Crystal record: Fe2Pt4CuNi (Pmma)

This crystal was built from FePt2Ni (P4/mmm) by making a 2 + 2 superlattice of Ni and Cu (110) planes.

We optimised the atoms and lattice with plane-wave PBE in VASP, keeping the symmetry. For comparison we relaxed it with the machine-learned potential MACE-MPA-0.

Computing times, on virtual CPUs of a shared server
Method | k-points | One run
PBE (VASP) | 8×6×3 | 3.8 min on 16 CPUs
MACE-MPA-0 | n/a | under 1 s on 1 CPU
One run is the wall time to compute the 16-atom cell from scratch, at fixed geometry with those k-points, plus any analysis of its bands, orbitals and charges, which differs between methods.

The density of states is a broadened average over interpolated bands, and can be 20% or more from the value at the Fermi level itself. The spins were started parallel, and another order may lie lower.

Property | PBE | MACE-MPA-0
Formation energy (eV/atom) | −0.192 | −0.197
Spin moment per atom (μB) | 1.09 | n/a
Volume per atom (Å³) | 13.89 | 13.87
Bulk modulus (GPa) | n/a | 215
Density of states within 0.4 eV of E_F (states/eV per atom) | 0.88 | n/a

It has no band gap in PBE, and the states at the Fermi level are mainly Fe d and Pt d. The force field EAM disagrees on the volume per atom, giving 12.78 Å³.

At 0 K, MACE-MPA-0 finds no imaginary vibration in a supercell of 64 atoms.

The crystal is orthorhombic (Pmma). Its primitive cell in extended XYZ format, in Å:
16
Lattice="3.6425 0 0 0 5.5233 0 0 0 11.05" pbc="T T T"
Fe 0 0 11.021
Fe 0 0 5.551
Fe 0 2.762 2.792
Fe 0 2.762 8.262
Cu 0 2.762 11.042
Cu 0 0 2.771
Ni 0 2.762 5.536
Ni 0 0 8.276
Pt 1.821 4.142 1.381
Pt 1.821 4.142 6.906
Pt 1.821 1.391 4.16
Pt 1.821 1.371 9.653
Pt 1.821 1.381 1.381
Pt 1.821 1.381 6.906
Pt 1.821 4.133 4.16
Pt 1.821 4.152 9.653